ZrWAl6 (P4/mmm)

ZrWAl6 was derived from TiWAl6 (P4/mmm; itself made from TiMoAl6 by substitution) by replacing Ti by Zr.

PBEsol: plane-wave DFT, gave the structure
SevenNet-l3i5: machine-learned potential, relaxed for itself
r2SCAN: meta-GGA DFT, relaxed for itself

Computing times, on virtual CPUs of a shared Intel Xeon (Granite Rapids) server
Method | k-points | One run
PBEsol | 10×10×5 | 41 s on 1 CPU
r2SCAN | 10×10×5 | 1.8 min on 2 CPUs
SevenNet-l3i5 | n/a | under 1 s on 1 CPU
One run is the wall time to compute the 8-atom cell from scratch, at fixed geometry with those k-points, plus any analysis of its bands, orbitals and charges, which differs between methods.

The resistivity is only the part that phonons cause in a perfect, ordered crystal, by the Boltzmann equation with harmonic phonons and no thermal expansion. In tests, half of 39 compounds measured 1.2 to 2 times PBEsol's, in part from their defects. A third measured more, carbides often several times as much, and a few somewhat less. Spin-orbit coupling is left out, and can matter with W: in tests with Ta, W, Re, Ir and Pt, leaving it out put the resistivity 4 to 36% low. The mean over directions is the inverse of the mean conductivity, and is near a polycrystal's value.

Formation energy (eV/atom): PBEsol gives −0.308, SevenNet-l3i5 gives −0.348, r2SCAN gives −0.338
Volume per atom (Å³): PBEsol gives 15.90, SevenNet-l3i5 gives 16.17, r2SCAN gives 16.01
Resistivity from phonons at 300 K (mean over directions), in μΩ cm: PBEsol gives 53.4
Bulk modulus (GPa): PBEsol gives 128, SevenNet-l3i5 gives 128, r2SCAN gives 131

It has no band gap in PBEsol, and the states at the Fermi level are mainly W d and Zr d. The force field EAM disagrees on the bulk modulus, giving 84 GPa.

At 0 K, PBEsol finds no imaginary vibration in a supercell of 144 atoms.

The crystal is tetragonal (P4/mmm). Its primitive cell in fractional coordinates:
a, b, c = 3.851, 3.851, 8.578 Å; α, β, γ = 90°, 90°, 90°
Al 0.5 0.5 0
Al 0 0 0.5
Al 0 0.5 0.2426
Al 0.5 0 0.7574
Al 0.5 0 0.2426
Al 0 0.5 0.7574
Zr 0.5 0.5 0.5
W 0 0 0